Crystal record: Cu2ZnGeTe2S2 (Fmm2)

This crystal was modelled from Cu2ZnGeTe4 (I-42m) by replacing 50% of the Te by S in an ordered pattern.

We optimised the atoms and lattice with plane-wave r2SCAN, keeping the symmetry. For comparison we relaxed it with PBEsol, the machine-learned potential SevenNet-0 and the hybrid HSE06.

Computing times, on virtual CPUs of a shared Intel Xeon server
Method | k-points | One run
r2SCAN | 9×9×9 | 3.8 min on 2 CPUs
PBEsol | 9×9×9 | 5.4 min on 1 CPU
r2SCAN+SOC | 9×9×9 | 5.9 min on 4 CPUs
HISS | 9×9×9 | 2.9 min on 16 CPUs
HSE06 | 9×9×9 | 2.6 min on 16 CPUs
SevenNet-0 | n/a | under 1 s on 1 CPU
One run is the wall time to compute the 8-atom cell from scratch, at fixed geometry with those k-points, plus any analysis of its bands, orbitals and charges, which differs between methods.

The formation energy's elemental references include the S8 molecule. The density of states is a broadened average over interpolated bands, and can be 20% or more from the value at the Fermi level itself.

Orthorhombic, Fmm2 (No. 42), with a = 7.925 Å, b = 8.092 Å, c = 11.297 Å
Cu 8b (1/4, 1/4, 0.2285)
Zn 4a (0, 0, 0.0208)
Ge 4a (0, 0, 0.5120)
S 8d (0.261, 0, 0.1325)
Te 8c (0, 0.252, 0.3726)

Property | Method and value
Formation energy (eV/atom) | r2SCAN gives −0.340, PBEsol gives −0.257, SevenNet-0 gives −0.296, HSE06 gives −0.385
Volume per atom (Å³) | r2SCAN gives 22.64, PBEsol gives 22.15, SevenNet-0 gives 23.31, HSE06 gives 22.98
Bulk modulus (GPa) | SevenNet-0 gives 55
Density of states within 0.4 eV of E_F (states/eV per atom) | r2SCAN gives 0.12, PBEsol gives 0.17

It has no band gap in r2SCAN, and the states at the Fermi level are mainly Te p and Cu d.

At 0 K, r2SCAN finds no imaginary vibration at the zone centre. Its r2SCAN energy of mixing from Cu2ZnGeTe4 and Cu2ZnGeS4 in the I-42m structure is +64 meV/atom.